Orthorhombic Cd2SbPO6 from first principles

Cd2SbPO6 was built from Mg2BiPO6 (Cmcm) by replacing Bi by Sb, then replacing Mg by Cd.

How was it computed?
r2SCAN: meta-GGA DFT (VASP), gave the structure
HSE06: hybrid DFT (VASP), at the r2SCAN geometry

Computing times, on virtual CPUs of a shared Intel Xeon server
Method | k-points | One run
r2SCAN (VASP) | 5×5×6 | not given
r2SCAN (GPAW) | 5×5×6 | 38 min on 8 CPUs
HSE12s (VASP) | 2×2×3 | not given
HSE06 (VASP) | 2×2×3 | not given
HSE06+BSE (VASP) | 4×4×5 | not given
One run is the wall time to compute the 20-atom cell from scratch, at fixed geometry with those k-points, plus any analysis of its bands, orbitals and charges, which differs between methods. Semilocal runs correct the energies, forces and stresses of HSE12s (VASP) and HSE06 (VASP) for a coarse k-mesh, and a single run's time leaves them out. The time of a method with +BSE in its name includes its semilocal bands and screening, but not the run whose gap it borrows.

A machine-learned potential finds that this structure, once disturbed, distorts and gains at least 10 meV per atom. Spin-orbit coupling is left out of the properties listed below, though the crystal holds Sb. The formation energy's elemental references include orthorhombic P. The HSE06 k-mesh is coarse, which can put its gap about 0.05 eV off.

What does the calculation predict?
Band gap (eV): r2SCAN gives 3.25, HSE06 gives 4.01
Formation energy (eV/atom): r2SCAN gives −1.840
Volume per atom (Å³): r2SCAN gives 14.48
Harmonic-mean electron mass (m_e): r2SCAN gives 0.805, HSE06 gives 0.791

In r2SCAN the gap is direct; the conduction edge is mainly Sb p and O s. Excitons were added by the Bethe-Salpeter equation (HSE06+BSE, in VASP), on r2SCAN bands moved rigidly to the gap of HSE06. In tests, such excitons' binding energies lay 10 to 90% above those of published calculations. The ions are held still. In a polar crystal their screening weakens the real binding, at times severalfold if it is well under 1 eV. The equation's k-mesh and limited bands can put its refractive index 5% off, or 10% near the absorption edge. HSE06's gap is often 1 to 3 eV too narrow in a wide-gap crystal, and about 1 eV in a thin film, which puts the excitons too low by as much, and an index up to 15% too high. In HSE06+BSE, the lowest direct exciton's binding energy is 0.89 eV and the mean refractive index at 589 nm is 1.97. The binding energy counts from the smallest direct gap, and that exciton is dark or weak.

What is known of its stability?
At 0 K, the machine-learned potential PET-OMat-S finds it unstable, with imaginary vibration at the zone centre (down to 84i cm⁻¹).

Where are the atoms?
The crystal is orthorhombic (Cmcm). Its primitive cell in fractional coordinates:
a, b, c = 7.597, 7.597, 5.379 Å; α, β, γ = 90°, 90°, 111.17°
O 0.1465 0.1465 0.5
O 0.8535 0.8535 0.5
O 0.8535 0.8535 0
O 0.1465 0.1465 0
O 0.6158 0.3842 0.0168
O 0.3842 0.6158 0.9832
O 0.3842 0.6158 0.5168
O 0.6158 0.3842 0.4832
O 0.3958 0.9034 0.75
O 0.6042 0.0966 0.25
O 0.9034 0.3958 0.25
O 0.0966 0.6042 0.75
Cd 0.807 0.5904 0.75
Cd 0.193 0.4096 0.25
Cd 0.5904 0.807 0.25
Cd 0.4096 0.193 0.75
P 0.3106 0.6894 0.75
P 0.6894 0.3106 0.25
Sb 0.9203 0.0797 0.75
Sb 0.0797 0.9203 0.25